Relaxed structures: Zr2Ir

Shear strain was applied to Zr2Ir between [100] and [001]. The strain is the decrease of the right angle between them, in hundredths of a radian. Only the atoms relaxed in the strained cells.

Zr2Ir (I4/mcm), relaxed in r2SCAN+SOC (our DFT code):
{"group": "I4/mcm", "cell": {"a": 6.512, "c": 5.759}, "sites": [["Ir", "4a", 0, 0, 0.25], ["Zr", "8h", 0.1733, 0.3267, 0.5]]}

Zr2Ir (I4/mcm), relaxed in OFR2 (VASP):
{"group": "I4/mcm", "cell": {"a": 6.471, "c": 5.714}, "sites": [["Ir", "4a", 0, 0, 0.25], ["Zr", "8h", 0.1712, 0.3288, 0.5]]}

Zr2Ir (I4/mcm), relaxed in HSE06 (our DFT code):
{"group": "I4/mcm", "cell": {"a": 6.482, "c": 5.794}, "sites": [["Ir", "4a", 0, 0, 0.25], ["Zr", "8h", 0.1763, 0.3237, 0.5]]}

Zr2Ir (I4/mcm), relaxed in rev-vdW-DF2 (CP2K):
{"group": "I4/mcm", "cell": {"a": 6.493, "c": 5.705}, "sites": [["Ir", "4a", 0, 0, 0.25], ["Zr", "8h", 0.1692, 0.3308, 0.5]]}

Zr2Ir (I4/mcm), +1.5% shear strain between [100] and [001], relaxed in r2SCAN (our DFT code):
{"group": "C2/c", "cell": {"a": 8.635, "b": 6.505, "c": 5.777, "beta": 131.13}, "sites": [["Ir", "4e", 0, 0.0008, 0.25], ["Zr", "8f", 0.1737, 0.3263, 0.6746]]}

Zr2Ir (I4/mcm), +1.5% shear strain between [100] and [001], relaxed in PBEsol (our DFT code):
{"group": "C2/c", "cell": {"a": 8.519, "b": 6.461, "c": 5.65, "beta": 130.68}, "sites": [["Ir", "4e", 0, 0.0011, 0.25], ["Zr", "8f", 0.169, 0.3309, 0.6701]]}

Zr2Ir (I4/mcm), +1.5% shear strain between [100] and [001], relaxed in r2SCAN+SOC (our DFT code):
{"group": "C2/c", "cell": {"a": 8.628, "b": 6.512, "c": 5.759, "beta": 131.0}, "sites": [["Ir", "4e", 0, 0.0009, 0.25], ["Zr", "8f", 0.1732, 0.3267, 0.6742]]}

Zr2Ir (I4/mcm), +1.5% shear strain between [100] and [001], relaxed in OFR2 (VASP):
{"group": "C2/c", "cell": {"a": 8.568, "b": 6.471, "c": 5.715, "beta": 130.97}, "sites": [["Ir", "4e", 0, 0.0011, 0.25], ["Zr", "8f", 0.1711, 0.3288, 0.6721]]}

Zr2Ir (I4/mcm), +1.5% shear strain between [100] and [001], relaxed in HSE06 (our DFT code):
{"group": "C2/c", "cell": {"a": 8.629, "b": 6.482, "c": 5.794, "beta": 131.31}, "sites": [["Ir", "4e", 0, 0.0007, 0.25], ["Zr", "8f", 0.1762, 0.3237, 0.6772]]}

Zr2Ir (I4/mcm), +3% shear strain between [100] and [001], relaxed in r2SCAN (our DFT code):
{"group": "C2/c", "cell": {"a": 8.57, "b": 6.505, "c": 5.778, "beta": 130.65}, "sites": [["Ir", "4e", 0, 0.0016, 0.25], ["Zr", "8f", 0.1734, 0.3264, 0.6752]]}

Zr2Ir (I4/mcm), +3% shear strain between [100] and [001], relaxed in PBEsol (our DFT code):
{"group": "C2/c", "cell": {"a": 8.456, "b": 6.461, "c": 5.651, "beta": 130.19}, "sites": [["Ir", "4e", 0, 0.002, 0.25], ["Zr", "8f", 0.1687, 0.3309, 0.6708]]}

Zr2Ir (I4/mcm), +3% shear strain between [100] and [001], relaxed in r2SCAN+SOC (our DFT code):
{"group": "C2/c", "cell": {"a": 8.564, "b": 6.512, "c": 5.759, "beta": 130.52}, "sites": [["Ir", "4e", 0, 0.0018, 0.25], ["Zr", "8f", 0.173, 0.3268, 0.6749]]}

Zr2Ir (I4/mcm), +3% shear strain between [100] and [001], relaxed in OFR2 (VASP):
{"group": "C2/c", "cell": {"a": 8.504, "b": 6.471, "c": 5.715, "beta": 130.48}, "sites": [["Ir", "4e", 0, 0.0023, 0.25], ["Zr", "8f", 0.1707, 0.3289, 0.6728]]}

Zr2Ir (I4/mcm), +3% shear strain between [100] and [001], relaxed in HSE06 (our DFT code):
{"group": "C2/c", "cell": {"a": 8.565, "b": 6.482, "c": 5.795, "beta": 130.84}, "sites": [["Ir", "4e", 0, 0.0013, 0.25], ["Zr", "8f", 0.1761, 0.3238, 0.6779]]}

Zr2Ir (I4/mcm), +4.5% shear strain between [100] and [001], relaxed in r2SCAN (our DFT code):
{"group": "C2/c", "cell": {"a": 8.506, "b": 6.505, "c": 5.779, "beta": 130.16}, "sites": [["Ir", "4e", 0, 0.0024, 0.25], ["Zr", "8f", 0.1729, 0.3266, 0.6756]]}

Zr2Ir (I4/mcm), +4.5% shear strain between [100] and [001], relaxed in PBEsol (our DFT code):
{"group": "C2/c", "cell": {"a": 8.392, "b": 6.461, "c": 5.651, "beta": 129.7}, "sites": [["Ir", "4e", 0, 0.0031, 0.25], ["Zr", "8f", 0.1682, 0.331, 0.6714]]}

Zr2Ir (I4/mcm), +4.5% shear strain between [100] and [001], relaxed in LDA (VASP):
{"group": "C2/c", "cell": {"a": 8.339, "b": 6.422, "c": 5.614, "beta": 129.69}, "sites": [["Ir", "4e", 0, 0.0038, 0.25], ["Zr", "8f", 0.1667, 0.3323, 0.6701]]}

Zr2Ir (I4/mcm), +4.5% shear strain between [100] and [001], relaxed in r2SCAN+SOC (our DFT code):
{"group": "C2/c", "cell": {"a": 8.499, "b": 6.512, "c": 5.76, "beta": 130.03}, "sites": [["Ir", "4e", 0, 0.0027, 0.25], ["Zr", "8f", 0.1725, 0.327, 0.6754]]}

Zr2Ir (I4/mcm), +4.5% shear strain between [100] and [001], relaxed in OFR2 (VASP):
{"group": "C2/c", "cell": {"a": 8.44, "b": 6.471, "c": 5.716, "beta": 130.0}, "sites": [["Ir", "4e", 0, 0.0034, 0.25], ["Zr", "8f", 0.1702, 0.3291, 0.6733]]}

Zr2Ir (I4/mcm), +4.5% shear strain between [100] and [001], relaxed in HSE06 (our DFT code):
{"group": "C2/c", "cell": {"a": 8.5, "b": 6.482, "c": 5.796, "beta": 130.36}, "sites": [["Ir", "4e", 0, 0.0019, 0.25], ["Zr", "8f", 0.1758, 0.3239, 0.6785]]}

Zr2Ir (I4/mcm), +4.5% shear strain between [100] and [001], relaxed in rev-vdW-DF2 (CP2K):
{"group": "C2/c", "cell": {"a": 8.45, "b": 6.493, "c": 5.706, "beta": 129.84}, "sites": [["Ir", "4e", 0, 0.0038, 0.25], ["Zr", "8f", 0.1681, 0.3309, 0.6715]]}
